Relaxed structures: InAl4P3As2

Hydrostatic pressure was applied to InAl4P3As2. The atoms and the lattice relaxed at each pressure.

InAl4P3As2 (R3m), relaxed in r2SCAN (our DFT code):
{"group": "R3m", "cell": {"a": 3.99, "c": 48.885}, "sites": [["Al", "3a", 0, 0, 0.0016], ["Al", "3a", 0, 0, 0.1963], ["Al", "3a", 0, 0, 0.4022], ["Al", "3a", 0, 0, 0.7992], ["As", "3a", 0, 0, 0.3519], ["As", "3a", 0, 0, 0.5465], ["In", "3a", 0, 0, 0.6003], ["P", "3a", 0, 0, 0.1478], ["P", "3a", 0, 0, 0.7506], ["P", "3a", 0, 0, 0.9535]]}

InAl4P3As2 (R3m), relaxed in PBEsol (our DFT code):
{"group": "R3m", "cell": {"a": 3.983, "c": 48.766}, "sites": [["Al", "3a", 0, 0, 0.2007], ["Al", "3a", 0, 0, 0.5977], ["Al", "3a", 0, 0, 0.8037], ["Al", "3a", 0, 0, 0.9985], ["As", "3a", 0, 0, 0.4534], ["As", "3a", 0, 0, 0.6481], ["In", "3a", 0, 0, 0.3996], ["P", "3a", 0, 0, 0.0467], ["P", "3a", 0, 0, 0.2494], ["P", "3a", 0, 0, 0.8523]]}

InAl4P3As2 (R3m), relaxed in LDA (CP2K):
{"group": "R3m", "cell": {"a": 3.954, "c": 48.432}, "sites": [["Al", "3a", 0, 0, 0.0016], ["Al", "3a", 0, 0, 0.1964], ["Al", "3a", 0, 0, 0.4022], ["Al", "3a", 0, 0, 0.7993], ["As", "3a", 0, 0, 0.3519], ["As", "3a", 0, 0, 0.5466], ["In", "3a", 0, 0, 0.6003], ["P", "3a", 0, 0, 0.1478], ["P", "3a", 0, 0, 0.7507], ["P", "3a", 0, 0, 0.9534]]}

InAl4P3As2 (R3m), at 1.5 GPa, relaxed in r2SCAN (our DFT code):
{"group": "R3m", "cell": {"a": 3.965, "c": 48.595}, "sites": [["Al", "3a", 0, 0, 0.0016], ["Al", "3a", 0, 0, 0.1963], ["Al", "3a", 0, 0, 0.4022], ["Al", "3a", 0, 0, 0.7992], ["As", "3a", 0, 0, 0.352], ["As", "3a", 0, 0, 0.5465], ["In", "3a", 0, 0, 0.6003], ["P", "3a", 0, 0, 0.1477], ["P", "3a", 0, 0, 0.7506], ["P", "3a", 0, 0, 0.9535]]}

InAl4P3As2 (R3m), at 1.5 GPa, relaxed in PBEsol (our DFT code):
{"group": "R3m", "cell": {"a": 3.958, "c": 48.464}, "sites": [["Al", "3a", 0, 0, 0.0016], ["Al", "3a", 0, 0, 0.1963], ["Al", "3a", 0, 0, 0.4023], ["Al", "3a", 0, 0, 0.7993], ["As", "3a", 0, 0, 0.352], ["As", "3a", 0, 0, 0.5466], ["In", "3a", 0, 0, 0.6003], ["P", "3a", 0, 0, 0.1477], ["P", "3a", 0, 0, 0.7506], ["P", "3a", 0, 0, 0.9533]]}

InAl4P3As2 (R3m), at 1.5 GPa, relaxed in LDA (CP2K):
{"group": "R3m", "cell": {"a": 3.93, "c": 48.141}, "sites": [["Al", "3a", 0, 0, 0.2007], ["Al", "3a", 0, 0, 0.5978], ["Al", "3a", 0, 0, 0.8036], ["Al", "3a", 0, 0, 0.9984], ["As", "3a", 0, 0, 0.4535], ["As", "3a", 0, 0, 0.6481], ["In", "3a", 0, 0, 0.3998], ["P", "3a", 0, 0, 0.0466], ["P", "3a", 0, 0, 0.2494], ["P", "3a", 0, 0, 0.8523]]}

InAl4P3As2 (R3m), at 3 GPa, relaxed in r2SCAN (our DFT code):
{"group": "R3m", "cell": {"a": 3.943, "c": 48.327}, "sites": [["Al", "3a", 0, 0, 0.0017], ["Al", "3a", 0, 0, 0.1963], ["Al", "3a", 0, 0, 0.4022], ["Al", "3a", 0, 0, 0.7992], ["As", "3a", 0, 0, 0.352], ["As", "3a", 0, 0, 0.5465], ["In", "3a", 0, 0, 0.6002], ["P", "3a", 0, 0, 0.1477], ["P", "3a", 0, 0, 0.7506], ["P", "3a", 0, 0, 0.9535]]}

InAl4P3As2 (R3m), at 3 GPa, relaxed in PBEsol (our DFT code):
{"group": "R3m", "cell": {"a": 3.935, "c": 48.184}, "sites": [["Al", "3a", 0, 0, 0.0016], ["Al", "3a", 0, 0, 0.1963], ["Al", "3a", 0, 0, 0.4023], ["Al", "3a", 0, 0, 0.7993], ["As", "3a", 0, 0, 0.352], ["As", "3a", 0, 0, 0.5466], ["In", "3a", 0, 0, 0.6002], ["P", "3a", 0, 0, 0.1476], ["P", "3a", 0, 0, 0.7506], ["P", "3a", 0, 0, 0.9534]]}

InAl4P3As2 (R3m), at 3 GPa, relaxed in LDA (CP2K):
{"group": "R3m", "cell": {"a": 3.908, "c": 47.872}, "sites": [["Al", "3a", 0, 0, 0.0017], ["Al", "3a", 0, 0, 0.1963], ["Al", "3a", 0, 0, 0.4023], ["Al", "3a", 0, 0, 0.7993], ["As", "3a", 0, 0, 0.352], ["As", "3a", 0, 0, 0.5465], ["In", "3a", 0, 0, 0.6002], ["P", "3a", 0, 0, 0.1477], ["P", "3a", 0, 0, 0.7506], ["P", "3a", 0, 0, 0.9535]]}

InAl4P3As2 (R3m), at 4.5 GPa, relaxed in r2SCAN (our DFT code):
{"group": "R3m", "cell": {"a": 3.922, "c": 48.077}, "sites": [["Al", "3a", 0, 0, 0.0017], ["Al", "3a", 0, 0, 0.1963], ["Al", "3a", 0, 0, 0.4023], ["Al", "3a", 0, 0, 0.7993], ["As", "3a", 0, 0, 0.352], ["As", "3a", 0, 0, 0.5465], ["In", "3a", 0, 0, 0.6002], ["P", "3a", 0, 0, 0.1477], ["P", "3a", 0, 0, 0.7506], ["P", "3a", 0, 0, 0.9535]]}

InAl4P3As2 (R3m), at 4.5 GPa, relaxed in PBEsol (our DFT code):
{"group": "R3m", "cell": {"a": 3.914, "c": 47.924}, "sites": [["Al", "3a", 0, 0, 0.0017], ["Al", "3a", 0, 0, 0.1963], ["Al", "3a", 0, 0, 0.4024], ["Al", "3a", 0, 0, 0.7993], ["As", "3a", 0, 0, 0.352], ["As", "3a", 0, 0, 0.5466], ["In", "3a", 0, 0, 0.6002], ["P", "3a", 0, 0, 0.1476], ["P", "3a", 0, 0, 0.7506], ["P", "3a", 0, 0, 0.9534]]}

InAl4P3As2 (R3m), at 4.5 GPa, relaxed in LDA (CP2K):
{"group": "R3m", "cell": {"a": 3.887, "c": 47.622}, "sites": [["Al", "3a", 0, 0, 0.2007], ["Al", "3a", 0, 0, 0.5977], ["Al", "3a", 0, 0, 0.8037], ["Al", "3a", 0, 0, 0.9983], ["As", "3a", 0, 0, 0.4535], ["As", "3a", 0, 0, 0.648], ["In", "3a", 0, 0, 0.3999], ["P", "3a", 0, 0, 0.0465], ["P", "3a", 0, 0, 0.2494], ["P", "3a", 0, 0, 0.8524]]}
